Relaxed structures: CdHg3STe3

A uniaxial stress strained CdHg3STe3 along [100]. Positive strain is tensile. Indices refer to the conventional cell of the ordered crystal (Pmm2). The atoms and the rest of the lattice relaxed, so that the only stress is the imposed one.

CdHg3STe3 (Pmm2), relaxed in r2SCAN (VASP):
{"group": "Pmm2", "cell": {"a": 4.543, "b": 9.106, "c": 6.375}, "sites": [["Cd", "1d", 0.5, 0.5, 0.9875], ["Hg", "1c", 0.5, 0, 0.0372], ["Hg", "2g", 0, 0.2321, 0.4863], ["S", "1a", 0, 0, 0.2496], ["Te", "1b", 0, 0.5, 0.2507], ["Te", "2h", 0.5, 0.2392, 0.7511]]}

CdHg3STe3 (Pmm2), relaxed in LDA (CP2K):
{"group": "Pmm2", "cell": {"a": 4.463, "b": 8.953, "c": 6.27}, "sites": [["Cd", "1d", 0.5, 0.5, 0.9861], ["Hg", "1c", 0.5, 0, 0.0404], ["Hg", "2g", 0, 0.2316, 0.4852], ["S", "1a", 0, 0, 0.2495], ["Te", "1b", 0, 0.5, 0.2509], ["Te", "2h", 0.5, 0.2384, 0.7514]]}

CdHg3STe3 (Pmm2), +0.75% uniaxial strain along [100], relaxed in PBE (VASP):
{"group": "Pmm2", "cell": {"a": 4.625, "b": 9.205, "c": 6.42}, "sites": [["Cd", "1d", 0.5, 0.5, 0.99], ["Hg", "1c", 0.5, 0, 0.0349], ["Hg", "2g", 0, 0.2318, 0.4872], ["S", "1a", 0, 0, 0.2495], ["Te", "1b", 0, 0.5, 0.2502], ["Te", "2h", 0.5, 0.2404, 0.7505]]}

CdHg3STe3 (Pmm2), +1.5% uniaxial strain along [100], relaxed in PBE (VASP):
{"group": "Pmm2", "cell": {"a": 4.66, "b": 9.209, "c": 6.385}, "sites": [["Cd", "1d", 0.5, 0.5, 0.9911], ["Hg", "1c", 0.5, 0, 0.0351], ["Hg", "2g", 0, 0.2316, 0.4878], ["S", "1a", 0, 0, 0.2488], ["Te", "1b", 0, 0.5, 0.2497], ["Te", "2h", 0.5, 0.2405, 0.7498]]}

CdHg3STe3 (Pmm2), +2.25% uniaxial strain along [100], relaxed in PBE (VASP):
{"group": "Pmm2", "cell": {"a": 4.694, "b": 9.214, "c": 6.346}, "sites": [["Cd", "1d", 0.5, 0.5, 0.9923], ["Hg", "1c", 0.5, 0, 0.0352], ["Hg", "2g", 0, 0.2314, 0.4884], ["S", "1a", 0, 0, 0.2482], ["Te", "1b", 0, 0.5, 0.2493], ["Te", "2h", 0.5, 0.2407, 0.7491]]}

CdHg3STe3 (Pmm2), +2.25% uniaxial strain along [100], relaxed in r2SCAN (VASP):
{"group": "Pmm2", "cell": {"a": 4.645, "b": 9.119, "c": 6.26}, "sites": [["Cd", "1d", 0.5, 0.5, 0.9909], ["Hg", "1c", 0.5, 0, 0.038], ["Hg", "2g", 0, 0.2314, 0.4883], ["S", "1a", 0, 0, 0.2472], ["Te", "1b", 0, 0.5, 0.2495], ["Te", "2h", 0.5, 0.2397, 0.7489]]}

CdHg3STe3 (Pmm2), +2.25% uniaxial strain along [100], relaxed in LDA (CP2K):
{"group": "Pmm2", "cell": {"a": 4.563, "b": 8.965, "c": 6.157}, "sites": [["Cd", "1d", 0.5, 0.5, 0.989], ["Hg", "1c", 0.5, 0, 0.0422], ["Hg", "2g", 0, 0.2311, 0.4873], ["S", "1a", 0, 0, 0.2469], ["Te", "1b", 0, 0.5, 0.2493], ["Te", "2h", 0.5, 0.2387, 0.749]]}

CdHg3STe3 (Pmm2), +2.25% uniaxial strain along [100], other dimensions held, relaxed in PBE (VASP):
{"group": "Pmm2", "cell": {"a": 4.694, "b": 9.202, "c": 6.454}, "sites": [["Cd", "1d", 0.5, 0.5, 0.9925], ["Hg", "1c", 0.5, 0, 0.0344], ["Hg", "2g", 0, 0.2315, 0.4887], ["S", "1a", 0, 0, 0.2489], ["Te", "1b", 0, 0.5, 0.2488], ["Te", "2h", 0.5, 0.2407, 0.749]]}
